Relaxed structures: ScNi5

Shear strain was applied to ScNi5 between [1-100] and [11-20]. The strain is the decrease of the right angle between them, in hundredths of a radian. Only the atoms relaxed in the strained cells.

ScNi5 (P6/mmm), +2.25% shear strain between [1-100] and [11-20], spin-polarized, relaxed in PBEsol (VASP):
{"group": "P2/m", "cell": {"a": 4.63, "b": 3.905, "c": 4.676, "beta": 119.03}, "sites": [["Ni", "1e", 0.5, 0.5, 0], ["Ni", "1f", 0, 0.5, 0.5], ["Ni", "1h", 0.5, 0.5, 0.5], ["Ni", "2m", 0.3333, 0, 0.667], ["Sc", "1a", 0, 0, 0]]}

ScNi5 (P6/mmm), +4.5% shear strain between [1-100] and [11-20], spin-polarized, relaxed in PBEsol (VASP):
{"group": "P2/m", "cell": {"a": 4.585, "b": 3.905, "c": 4.677, "beta": 118.05}, "sites": [["Ni", "1e", 0.5, 0.5, 0], ["Ni", "1f", 0, 0.5, 0.5], ["Ni", "1h", 0.5, 0.5, 0.5], ["Ni", "2m", 0.3333, 0, 0.6674], ["Sc", "1a", 0, 0, 0]]}

ScNi5 (P6/mmm), +6.75% shear strain between [1-100] and [11-20], spin-polarized, relaxed in PBEsol (VASP):
{"group": "P2/m", "cell": {"a": 4.54, "b": 3.905, "c": 4.679, "beta": 117.07}, "sites": [["Ni", "1e", 0.5, 0.5, 0], ["Ni", "1f", 0, 0.5, 0.5], ["Ni", "1h", 0.5, 0.5, 0.5], ["Ni", "2m", 0.3333, 0, 0.6677], ["Sc", "1a", 0, 0, 0]]}
